Relaxed structures: Rb2YScS4

In Rb2YScS4, every Y atom was replaced by In, La or Lu. Each began in the structure of Rb2YScS4, and the atoms and the lattice relaxed within its symmetry.

Rb2YScS4 (P-3m1), relaxed in optB86b-vdW (VASP):
{"group": "P-3m1", "cell": {"a": 3.93, "c": 15.147}, "sites": [["Rb", "2d", "1/3", "2/3", 0.2551], ["S", "2d", "1/3", "2/3", 0.5897], ["S", "2d", "1/3", "2/3", 0.8996], ["Sc", "1b", 0, 0, 0.5], ["Y", "1a", 0, 0, 0]]}

Rb2YScS4 (P-3m1), relaxed in r2SCAN+D3(BJ) (our DFT code):
{"group": "P-3m1", "cell": {"a": 3.933, "c": 15.154}, "sites": [["Rb", "2d", "1/3", "2/3", 0.2552], ["S", "2d", "1/3", "2/3", 0.5894], ["S", "2d", "1/3", "2/3", 0.8998], ["Sc", "1b", 0, 0, 0.5], ["Y", "1a", 0, 0, 0]]}

Rb2YScS4 (P-3m1), relaxed in SCAN+rVV10 (VASP):
{"group": "P-3m1", "cell": {"a": 3.939, "c": 15.151}, "sites": [["Rb", "2d", "1/3", "2/3", 0.255], ["S", "2d", "1/3", "2/3", 0.5896], ["S", "2d", "1/3", "2/3", 0.8998], ["Sc", "1b", 0, 0, 0.5], ["Y", "1a", 0, 0, 0]]}

Rb2YScS4 (P-3m1), relaxed in optB88-vdW (SIESTA):
{"group": "P-3m1", "cell": {"a": 3.961, "c": 15.216}, "sites": [["Rb", "2d", "1/3", "2/3", 0.255], ["S", "2d", "1/3", "2/3", 0.5896], ["S", "2d", "1/3", "2/3", 0.8999], ["Sc", "1b", 0, 0, 0.5], ["Y", "1a", 0, 0, 0]]}

Rb2InScS4 (P-3m1), relaxed in PBEsol (our DFT code):
{"group": "P-3m1", "cell": {"a": 3.852, "c": 14.996}, "sites": [["In", "1a", 0, 0, 0], ["Rb", "2d", "1/3", "2/3", 0.2523], ["S", "2d", "1/3", "2/3", 0.5911], ["S", "2d", "1/3", "2/3", 0.9047], ["Sc", "1b", 0, 0, 0.5]]}

Rb2InScS4 (P-3m1), relaxed in optB86b-vdW (VASP):
{"group": "P-3m1", "cell": {"a": 3.873, "c": 15.104}, "sites": [["In", "1a", 0, 0, 0], ["Rb", "2d", "1/3", "2/3", 0.2523], ["S", "2d", "1/3", "2/3", 0.5913], ["S", "2d", "1/3", "2/3", 0.9043], ["Sc", "1b", 0, 0, 0.5]]}

Rb2InScS4 (P-3m1), relaxed in SCAN+rVV10 (VASP):
{"group": "P-3m1", "cell": {"a": 3.867, "c": 15.092}, "sites": [["In", "1a", 0, 0, 0], ["Rb", "2d", "1/3", "2/3", 0.2518], ["S", "2d", "1/3", "2/3", 0.5914], ["S", "2d", "1/3", "2/3", 0.9052], ["Sc", "1b", 0, 0, 0.5]]}

Rb2InScS4 (P-3m1), relaxed in optB88-vdW (SIESTA):
{"group": "P-3m1", "cell": {"a": 3.919, "c": 15.182}, "sites": [["In", "1a", 0, 0, 0], ["Rb", "2d", "1/3", "2/3", 0.2529], ["S", "2d", "1/3", "2/3", 0.5908], ["S", "2d", "1/3", "2/3", 0.9032], ["Sc", "1b", 0, 0, 0.5]]}

Rb2LaScS4 (P-3m1), relaxed in PBEsol (our DFT code):
{"group": "P-3m1", "cell": {"a": 4.039, "c": 15.074}, "sites": [["La", "1a", 0, 0, 0], ["Rb", "2d", "1/3", "2/3", 0.2605], ["S", "2d", "1/3", "2/3", 0.5858], ["S", "2d", "1/3", "2/3", 0.8926], ["Sc", "1b", 0, 0, 0.5]]}

Rb2LaScS4 (P-3m1), relaxed in optB86b-vdW (VASP):
{"group": "P-3m1", "cell": {"a": 4.054, "c": 15.188}, "sites": [["La", "1a", 0, 0, 0], ["Rb", "2d", "1/3", "2/3", 0.2605], ["S", "2d", "1/3", "2/3", 0.5864], ["S", "2d", "1/3", "2/3", 0.8921], ["Sc", "1b", 0, 0, 0.5]]}

Rb2LaScS4 (P-3m1), relaxed in SCAN+rVV10 (VASP):
{"group": "P-3m1", "cell": {"a": 4.065, "c": 15.206}, "sites": [["La", "1a", 0, 0, 0], ["Rb", "2d", "1/3", "2/3", 0.2602], ["S", "2d", "1/3", "2/3", 0.5861], ["S", "2d", "1/3", "2/3", 0.8927], ["Sc", "1b", 0, 0, 0.5]]}

Rb2LaScS4 (P-3m1), relaxed in optB88-vdW (SIESTA):
{"group": "P-3m1", "cell": {"a": 4.09, "c": 15.258}, "sites": [["La", "1a", 0, 0, 0], ["Rb", "2d", "1/3", "2/3", 0.2607], ["S", "2d", "1/3", "2/3", 0.5863], ["S", "2d", "1/3", "2/3", 0.8915], ["Sc", "1b", 0, 0, 0.5]]}

Rb2LuScS4 (P-3m1), relaxed in PBEsol (our DFT code):
{"group": "P-3m1", "cell": {"a": 3.868, "c": 15.022}, "sites": [["Lu", "1a", 0, 0, 0], ["Rb", "2d", "1/3", "2/3", 0.2533], ["S", "2d", "1/3", "2/3", 0.5905], ["S", "2d", "1/3", "2/3", 0.9025], ["Sc", "1b", 0, 0, 0.5]]}

Rb2LuScS4 (P-3m1), relaxed in optB86b-vdW (VASP):
{"group": "P-3m1", "cell": {"a": 3.888, "c": 15.13}, "sites": [["Lu", "1a", 0, 0, 0], ["Rb", "2d", "1/3", "2/3", 0.2533], ["S", "2d", "1/3", "2/3", 0.5908], ["S", "2d", "1/3", "2/3", 0.9024], ["Sc", "1b", 0, 0, 0.5]]}

Rb2LuScS4 (P-3m1), relaxed in r2SCAN+D3(BJ) (our DFT code):
{"group": "P-3m1", "cell": {"a": 3.886, "c": 15.135}, "sites": [["Lu", "1a", 0, 0, 0], ["Rb", "2d", "1/3", "2/3", 0.2532], ["S", "2d", "1/3", "2/3", 0.5906], ["S", "2d", "1/3", "2/3", 0.9028], ["Sc", "1b", 0, 0, 0.5]]}

Rb2LuScS4 (P-3m1), relaxed in SCAN+rVV10 (VASP):
{"group": "P-3m1", "cell": {"a": 3.888, "c": 15.128}, "sites": [["Lu", "1a", 0, 0, 0], ["Rb", "2d", "1/3", "2/3", 0.2528], ["S", "2d", "1/3", "2/3", 0.5908], ["S", "2d", "1/3", "2/3", 0.9034], ["Sc", "1b", 0, 0, 0.5]]}

Rb2LuScS4 (P-3m1), relaxed in optB88-vdW (SIESTA):
{"group": "P-3m1", "cell": {"a": 3.919, "c": 15.2}, "sites": [["Lu", "1a", 0, 0, 0], ["Rb", "2d", "1/3", "2/3", 0.2532], ["S", "2d", "1/3", "2/3", 0.5907], ["S", "2d", "1/3", "2/3", 0.9024], ["Sc", "1b", 0, 0, 0.5]]}

Rb2LaScS4 (P-3m1), held on the lattice of Rb2YScS4, relaxed in r2SCAN (our DFT code):
{"group": "P-3m1", "cell": {"a": 3.958, "c": 15.244}, "sites": [["La", "1a", 0, 0, 0], ["Rb", "2d", "1/3", "2/3", 0.261], ["S", "2d", "1/3", "2/3", 0.5875], ["S", "2d", "1/3", "2/3", 0.8899], ["Sc", "1b", 0, 0, 0.5]]}

Rb2LaScS4 (P-3m1), held on the lattice of Rb2YScS4, relaxed in PBEsol (our DFT code):
{"group": "P-3m1", "cell": {"a": 3.913, "c": 15.038}, "sites": [["La", "1a", 0, 0, 0], ["Rb", "2d", "1/3", "2/3", 0.2611], ["S", "2d", "1/3", "2/3", 0.588], ["S", "2d", "1/3", "2/3", 0.8893], ["Sc", "1b", 0, 0, 0.5]]}

Rb2LaScS4 (P-3m1), held on the lattice of Rb2YScS4, relaxed in optB86b-vdW (VASP):
{"group": "P-3m1", "cell": {"a": 3.93, "c": 15.147}, "sites": [["La", "1a", 0, 0, 0], ["Rb", "2d", "1/3", "2/3", 0.2611], ["S", "2d", "1/3", "2/3", 0.5883], ["S", "2d", "1/3", "2/3", 0.8891], ["Sc", "1b", 0, 0, 0.5]]}

Rb2LaScS4 (P-3m1), held on the lattice of Rb2YScS4, relaxed in SCAN+rVV10 (VASP):
{"group": "P-3m1", "cell": {"a": 3.939, "c": 15.151}, "sites": [["La", "1a", 0, 0, 0], ["Rb", "2d", "1/3", "2/3", 0.2607], ["S", "2d", "1/3", "2/3", 0.5885], ["S", "2d", "1/3", "2/3", 0.8896], ["Sc", "1b", 0, 0, 0.5]]}

Rb2LaScS4 (P-3m1), held on the lattice of Rb2YScS4, relaxed in optB88-vdW (SIESTA):
{"group": "P-3m1", "cell": {"a": 3.961, "c": 15.216}, "sites": [["La", "1a", 0, 0, 0], ["Rb", "2d", "1/3", "2/3", 0.2612], ["S", "2d", "1/3", "2/3", 0.5882], ["S", "2d", "1/3", "2/3", 0.8887], ["Sc", "1b", 0, 0, 0.5]]}
